Relaxed structures: HfWO5

Hydrostatic pressure was applied to HfWO5. The atoms and the lattice relaxed at each pressure.

HfWO5 (Pmn21), unstable to distortion according to a learned potential, relaxed in TPSS (VASP):
{"group": "Pmn2_1", "cell": {"a": 3.874, "b": 3.936, "c": 13.3}, "sites": [["Hf", "2a", 0, 0.9941, 0.852], ["O", "2a", 0, 0.0207, 0.6718], ["O", "2a", 0, 0.4765, 0.1505], ["O", "2a", 0, 0.4945, 0.869], ["O", "2a", 0, 0.9845, 0.0126], ["O", "2a", 0, 0.9977, 0.2976], ["W", "2a", 0, 0.9297, 0.1465]]}

HfWO5 (Pmn21), at 4 GPa, relaxed in r2SCAN (VASP):
{"group": "Pmn2_1", "cell": {"a": 3.81, "b": 3.893, "c": 13.119}, "sites": [["Hf", "2a", 0, 0.993, 0.8529], ["O", "2a", 0, 0.022, 0.6712], ["O", "2a", 0, 0.4712, 0.1504], ["O", "2a", 0, 0.4938, 0.87], ["O", "2a", 0, 0.984, 0.0119], ["O", "2a", 0, 0.9968, 0.2975], ["W", "2a", 0, 0.925, 0.1462]]}

HfWO5 (Pmn21), at 4 GPa, relaxed in PBE (VASP):
{"group": "Pmn2_1", "cell": {"a": 3.833, "b": 3.912, "c": 13.245}, "sites": [["Hf", "2a", 0, 0.9945, 0.8529], ["O", "2a", 0, 0.0199, 0.6704], ["O", "2a", 0, 0.4746, 0.15], ["O", "2a", 0, 0.4948, 0.8716], ["O", "2a", 0, 0.9849, 0.0119], ["O", "2a", 0, 0.9968, 0.2973], ["W", "2a", 0, 0.9302, 0.1459]]}

HfWO5 (Pmn21), at 4 GPa, relaxed in TPSS (VASP):
{"group": "Pmn2_1", "cell": {"a": 3.846, "b": 3.903, "c": 13.202}, "sites": [["Hf", "2a", 0, 0.9937, 0.8517], ["O", "2a", 0, 0.0207, 0.6714], ["O", "2a", 0, 0.4726, 0.1504], ["O", "2a", 0, 0.494, 0.8712], ["O", "2a", 0, 0.9837, 0.0117], ["O", "2a", 0, 0.9969, 0.2977], ["W", "2a", 0, 0.9301, 0.146]]}

HfWO5 (Pmn21), at 8 GPa, relaxed in r2SCAN (VASP):
{"group": "Pmn2_1", "cell": {"a": 3.787, "b": 3.864, "c": 13.039}, "sites": [["Hf", "2a", 0, 0.9925, 0.8524], ["O", "2a", 0, 0.0222, 0.671], ["O", "2a", 0, 0.4674, 0.1503], ["O", "2a", 0, 0.4932, 0.872], ["O", "2a", 0, 0.983, 0.0111], ["O", "2a", 0, 0.996, 0.2976], ["W", "2a", 0, 0.9249, 0.1457]]}

HfWO5 (Pmn21), at 8 GPa, relaxed in PBE (VASP):
{"group": "Pmn2_1", "cell": {"a": 3.809, "b": 3.88, "c": 13.156}, "sites": [["Hf", "2a", 0, 0.9943, 0.8525], ["O", "2a", 0, 0.0196, 0.6702], ["O", "2a", 0, 0.4713, 0.1499], ["O", "2a", 0, 0.4945, 0.8737], ["O", "2a", 0, 0.9843, 0.011], ["O", "2a", 0, 0.996, 0.2974], ["W", "2a", 0, 0.9309, 0.1453]]}

HfWO5 (Pmn21), at 8 GPa, relaxed in TPSS (VASP):
{"group": "Pmn2_1", "cell": {"a": 3.821, "b": 3.874, "c": 13.112}, "sites": [["Hf", "2a", 0, 0.9929, 0.8513], ["O", "2a", 0, 0.0205, 0.6711], ["O", "2a", 0, 0.4693, 0.1503], ["O", "2a", 0, 0.4933, 0.8731], ["O", "2a", 0, 0.9827, 0.0108], ["O", "2a", 0, 0.9964, 0.2978], ["W", "2a", 0, 0.9304, 0.1455]]}

HfWO5 (Pmn21), at 16 GPa, relaxed in r2SCAN (VASP):
{"group": "Pmn2_1", "cell": {"a": 3.745, "b": 3.814, "c": 12.896}, "sites": [["Hf", "2a", 0, 0.0091, 0.8516], ["O", "2a", 0, 0.0056, 0.2977], ["O", "2a", 0, 0.0186, 0.0097], ["O", "2a", 0, 0.5084, 0.8755], ["O", "2a", 0, 0.5382, 0.1502], ["O", "2a", 0, 0.9784, 0.6706], ["W", "2a", 0, 0.075, 0.1448]]}

HfWO5 (Pmn21), at 16 GPa, relaxed in PBE (VASP):
{"group": "Pmn2_1", "cell": {"a": 3.765, "b": 3.826, "c": 12.997}, "sites": [["Hf", "2a", 0, 0.0072, 0.8515], ["O", "2a", 0, 0.0055, 0.2976], ["O", "2a", 0, 0.0172, 0.0095], ["O", "2a", 0, 0.5068, 0.8772], ["O", "2a", 0, 0.5341, 0.1499], ["O", "2a", 0, 0.9813, 0.6699], ["W", "2a", 0, 0.0681, 0.1445]]}

HfWO5 (Pmn21), at 16 GPa, relaxed in TPSS (VASP):
{"group": "Pmn2_1", "cell": {"a": 3.777, "b": 3.823, "c": 12.955}, "sites": [["Hf", "2a", 0, 0.0091, 0.8505], ["O", "2a", 0, 0.0054, 0.298], ["O", "2a", 0, 0.0195, 0.0094], ["O", "2a", 0, 0.5086, 0.8766], ["O", "2a", 0, 0.5366, 0.1503], ["O", "2a", 0, 0.9799, 0.6706], ["W", "2a", 0, 0.0701, 0.1446]]}
